Relaxed structures: SiGe

In SiGe, one Si atom in 24 (site 3 of 3) was replaced by Ga or Sn. All runs used one cell of 48 atoms, in which the atoms and the lattice relaxed.

SiGe (Pmma), relaxed in r2SCAN:
{"group": "Pmma", "cell": {"a": 3.925, "b": 3.929, "c": 16.641}, "sites": [["Ge", "2e", 0.25, 0, 0.6297], ["Ge", "2e", 0.25, 0, 0.9565], ["Ge", "2f", 0.25, 0.5, 0.5431], ["Si", "2e", 0.25, 0, 0.287], ["Si", "2f", 0.25, 0.5, 0.2068], ["Si", "2f", 0.25, 0.5, 0.8735]]}

Ga substituting for Si (site 3 of 3) in SiGe (Pmma), 1 in 24, relaxed in r2SCAN:
{"group": "Fmm2", "cell": {"a": 7.836, "b": 15.719, "c": 33.434}, "sites": [["Ga", "4a", 0, 0, 0.1692], ["Ge", "4a", 0, 0, 0.3337], ["Ge", "4a", 0, 0, 0.4977], ["Ge", "4a", 0, 0, 0.8339], ["Ge", "4a", 0, 0, 0.9978], ["Ge", "8b", 0.25, 0.25, 0.0402], ["Ge", "8c", 0, 0.1243, 0.6276], ["Ge", "8c", 0, 0.1252, 0.2906], ["Ge", "8c", 0, 0.1257, 0.1275], ["Ge", "8c", 0, 0.1265, 0.7915], ["Ge", "8c", 0, 0.2491, 0.3347], ["Ge", "8c", 0, 0.2495, 0.9969], ["Ge", "8d", 0.25, 0, 0.5415], ["Ge", "16e", 0.2492, 0.1262, 0.0838], ["Si", "4a", 0, 0, 0.6693], ["Si", "8b", 0.25, 0.25, 0.209], ["Si", "8b", 0.25, 0.25, 0.3762], ["Si", "8c", 0, 0.1242, 0.9559], ["Si", "8c", 0, 0.1247, 0.456], ["Si", "8c", 0, 0.2496, 0.6685], ["Si", "8d", 0.2471, 0, 0.7101], ["Si", "8d", 0.2497, 0, 0.3755], ["Si", "16e", 0.2479, 0.1252, 0.7493], ["Si", "16e", 0.2499, 0.1245, 0.9158]]}

Sn substituting for Si (site 3 of 3) in SiGe (Pmma), 1 in 24, relaxed in r2SCAN:
{"group": "Fmm2", "cell": {"a": 7.892, "b": 15.763, "c": 33.417}, "sites": [["Ge", "4a", 0, 0, 0.3341], ["Ge", "4a", 0, 0, 0.4977], ["Ge", "4a", 0, 0, 0.8344], ["Ge", "4a", 0, 0, 0.9977], ["Ge", "8b", 0.25, 0.25, 0.0392], ["Ge", "8c", 0, 0.124, 0.6275], ["Ge", "8c", 0, 0.1252, 0.291], ["Ge", "8c", 0, 0.1273, 0.7923], ["Ge", "8c", 0, 0.1339, 0.1241], ["Ge", "8c", 0, 0.2486, 0.3355], ["Ge", "8c", 0, 0.2488, 0.9964], ["Ge", "8d", 0.2498, 0, 0.0409], ["Ge", "16e", 0.2469, 0.1267, 0.5829], ["Si", "4a", 0, 0, 0.6694], ["Si", "8b", 0.25, 0.25, 0.2091], ["Si", "8b", 0.25, 0.25, 0.3765], ["Si", "8c", 0, 0.1237, 0.9556], ["Si", "8c", 0, 0.1247, 0.4559], ["Si", "8c", 0, 0.2481, 0.6689], ["Si", "8d", 0.2355, 0, 0.7123], ["Si", "8d", 0.2496, 0, 0.3755], ["Si", "16e", 0.2471, 0.1265, 0.7504], ["Si", "16e", 0.2499, 0.1243, 0.4159], ["Sn", "4a", 0, 0, 0.1687]]}
